Relaxed structures: MoP

In MoP, one Mo atom in 18 was replaced by K or Gd. All runs used one cell of 36 atoms, in which the atoms and the lattice relaxed.

MoP (P3m1), relaxed in PBEsol (our DFT code):
{"group": "P3m1", "cell": {"a": 3.207, "c": 3.173}, "sites": [["Mo", "1a", 0, 0, 0.9999], ["P", "1b", "1/3", "2/3", 0.5001]]}

K substituting for Mo in MoP (P3m1), 1 in 18, relaxed in PBEsol (our DFT code):
{"group": "R3m", "cell": {"a": 9.713, "c": 19.179}, "sites": [["K", "3a", 0, 0, 0.8337], ["Mo", "3a", 0, 0, 0.0007], ["Mo", "3a", 0, 0, 0.1658], ["Mo", "3a", 0, 0, 0.3323], ["Mo", "3a", 0, 0, 0.5011], ["Mo", "3a", 0, 0, 0.667], ["Mo", "18c", 0.0052, 0.3379, 0.9998], ["Mo", "18c", 0.0057, 0.3354, 0.1666], ["P", "9b", 0.2165, 0.433, 0.4117], ["P", "9b", 0.2166, 0.4331, 0.5891], ["P", "9b", 0.218, 0.109, 0.4169], ["P", "9b", 0.2206, 0.4412, 0.7502], ["P", "9b", 0.2218, 0.1109, 0.5845], ["P", "9b", 0.2222, 0.1111, 0.2478]]}

K substituting for Mo in MoP (P3m1), 1 in 18, relaxed in r2SCAN (VASP):
{"group": "R3m", "cell": {"a": 9.821, "c": 19.236}, "sites": [["K", "3a", 0, 0, 0.5005], ["Mo", "3a", 0, 0, 0.168], ["Mo", "3a", 0, 0, 0.3335], ["Mo", "3a", 0, 0, 0.6676], ["Mo", "3a", 0, 0, 0.8324], ["Mo", "3a", 0, 0, 0.9989], ["Mo", "18c", 0.0058, 0.3353, 0.8333], ["Mo", "18c", 0.0059, 0.3386, 0.6664], ["P", "9b", 0.2157, 0.4315, 0.257], ["P", "9b", 0.2158, 0.4315, 0.0773], ["P", "9b", 0.2178, 0.1089, 0.0839], ["P", "9b", 0.2206, 0.4411, 0.417], ["P", "9b", 0.2218, 0.1109, 0.9142], ["P", "9b", 0.222, 0.111, 0.251]]}

K substituting for Mo in MoP (P3m1), 1 in 18, relaxed in HSE06 (our DFT code):
{"group": "R3m", "cell": {"a": 9.712, "c": 19.164}, "sites": [["K", "3a", 0, 0, 0.8338], ["Mo", "3a", 0, 0, 0.0008], ["Mo", "3a", 0, 0, 0.1657], ["Mo", "3a", 0, 0, 0.3323], ["Mo", "3a", 0, 0, 0.5014], ["Mo", "3a", 0, 0, 0.667], ["Mo", "18c", 0.0056, 0.3353, 0.1666], ["Mo", "18c", 0.0059, 0.3386, 0.9997], ["P", "9b", 0.216, 0.4321, 0.4109], ["P", "9b", 0.2161, 0.4322, 0.59], ["P", "9b", 0.2175, 0.1087, 0.4173], ["P", "9b", 0.2204, 0.4407, 0.7501], ["P", "9b", 0.2218, 0.1109, 0.2474], ["P", "9b", 0.222, 0.111, 0.5846]]}

K substituting for Mo in MoP (P3m1), 1 in 18, relaxed in LDA (CP2K):
{"group": "R3m", "cell": {"a": 9.674, "c": 19.087}, "sites": [["K", "3a", 0, 0, 0.5004], ["Mo", "3a", 0, 0, 0.1677], ["Mo", "3a", 0, 0, 0.3336], ["Mo", "3a", 0, 0, 0.6675], ["Mo", "3a", 0, 0, 0.8325], ["Mo", "3a", 0, 0, 0.999], ["Mo", "18c", 0.0049, 0.3377, 0.6665], ["Mo", "18c", 0.0054, 0.3353, 0.8333], ["P", "9b", 0.217, 0.434, 0.0786], ["P", "9b", 0.2171, 0.4342, 0.2556], ["P", "9b", 0.2183, 0.1091, 0.0836], ["P", "9b", 0.2206, 0.4412, 0.4169], ["P", "9b", 0.2219, 0.1109, 0.2511], ["P", "9b", 0.2222, 0.4444, 0.5812]]}

Gd substituting for Mo in MoP (P3m1), 1 in 18, spin-polarized, relaxed in PBEsol (our DFT code):
{"group": "R3m", "cell": {"a": 9.703, "c": 19.169}, "sites": [["Gd", "3a", 0, 0, 0.5001], ["Mo", "3a", 0, 0, 0.1673], ["Mo", "3a", 0, 0, 0.3332], ["Mo", "3a", 0, 0, 0.6675], ["Mo", "3a", 0, 0, 0.8329], ["Mo", "3a", 0, 0, 0.9995], ["Mo", "18c", 0.0036, 0.3342, 0.8333], ["Mo", "18c", 0.0042, 0.3367, 0.6665], ["P", "9b", 0.2167, 0.4335, 0.0798], ["P", "9b", 0.217, 0.434, 0.254], ["P", "9b", 0.2195, 0.1097, 0.0835], ["P", "9b", 0.2213, 0.4426, 0.4166], ["P", "9b", 0.2217, 0.1108, 0.9152], ["P", "9b", 0.2221, 0.1111, 0.2509]]}

Gd substituting for Mo in MoP (P3m1), 1 in 18, spin-polarized, relaxed in r2SCAN (VASP):
{"group": "R3m", "cell": {"a": 9.809, "c": 19.215}, "sites": [["Gd", "3a", 0, 0, 0.8335], ["Mo", "3a", 0, 0, 0.0009], ["Mo", "3a", 0, 0, 0.1662], ["Mo", "3a", 0, 0, 0.3329], ["Mo", "3a", 0, 0, 0.5007], ["Mo", "3a", 0, 0, 0.6665], ["Mo", "18c", 0.0036, 0.334, 0.1667], ["Mo", "18c", 0.0046, 0.3372, 0.9998], ["P", "9b", 0.2161, 0.4323, 0.4126], ["P", "9b", 0.2164, 0.4328, 0.588], ["P", "9b", 0.2193, 0.1096, 0.417], ["P", "9b", 0.2213, 0.4427, 0.75], ["P", "9b", 0.2214, 0.1107, 0.2483], ["P", "9b", 0.2222, 0.1111, 0.5842]]}

Gd substituting for Mo in MoP (P3m1), 1 in 18, spin-polarized, relaxed in HSE06 (our DFT code):
{"group": "R3m", "cell": {"a": 9.71, "c": 19.142}, "sites": [["Gd", "3a", 0, 0, 0.8334], ["Mo", "3a", 0, 0, 0.0006], ["Mo", "3a", 0, 0, 0.1661], ["Mo", "3a", 0, 0, 0.3329], ["Mo", "3a", 0, 0, 0.501], ["Mo", "3a", 0, 0, 0.6669], ["Mo", "18c", 0.0035, 0.3341, 0.1667], ["Mo", "18c", 0.0051, 0.3375, 0.9998], ["P", "9b", 0.2157, 0.4314, 0.4125], ["P", "9b", 0.2161, 0.4322, 0.5881], ["P", "9b", 0.2188, 0.1094, 0.4171], ["P", "9b", 0.2212, 0.4424, 0.7499], ["P", "9b", 0.2213, 0.1107, 0.248], ["P", "9b", 0.2222, 0.1111, 0.5845]]}
